Computed properties of Sn6SSe2Te3 (C2/m)

This crystal was modelled from Ge6SSe2Te3 (C2/m; itself made from Ge2SeTe by substitution) by replacing Ge by Sn.

How was it computed?
PBE: plane-wave DFT (Quantum ESPRESSO), gave the structure
PET-OMAD-S: machine-learned potential, relaxed for itself

Computing times, on virtual CPUs of a shared server
Method | k-points | One run
PBE (Quantum ESPRESSO) | 5×5×4 | 3.4 min on 16 CPUs
PET-OMAD-S | n/a | under 1 s on 1 CPU
One run is the wall time to compute the 12-atom cell from scratch, at fixed geometry with those k-points, plus any analysis of its bands, orbitals and charges, which differs between methods.

The formation energy's elemental references include the S8 molecule.

Where are the atoms?
The crystal is monoclinic (C2/m). Its primitive cell in POSCAR format:
Sn6SSe2Te3
1.0
3.7936 -6.576 -0.0007
3.7936 6.576 -0.0007
-2.5303 0 7.1291
S Sn Se Te
1 6 2 3
Direct
0.5 0.5 0.5
0.4235 0.0968 0.2703
0.9032 0.5765 0.7297
0.7496 0.7496 0.2684
0.2504 0.2504 0.7316
0.0968 0.4235 0.2703
0.5765 0.9032 0.7297
0.1659 0.8341 0.5
0.8341 0.1659 0.5
0.6694 0.3306 0
0 0 0
0.3306 0.6694 0

Sn has 1 S at 2.97 to 2.98, 2 Se at 3.04 and 3 Te at 3.16 to 3.21 Å.

What does the calculation predict?
Method | Formation energy (eV/atom) | Volume per atom (Å³) | Bulk modulus (GPa)
PBE | −0.346 | 29.64 | n/a
PET-OMAD-S | −0.364 | 28.09 | 48

It has no band gap in PBE.

What is known of its stability?
At 0 K, PET-OMAD-S finds no imaginary vibration at the zone centre.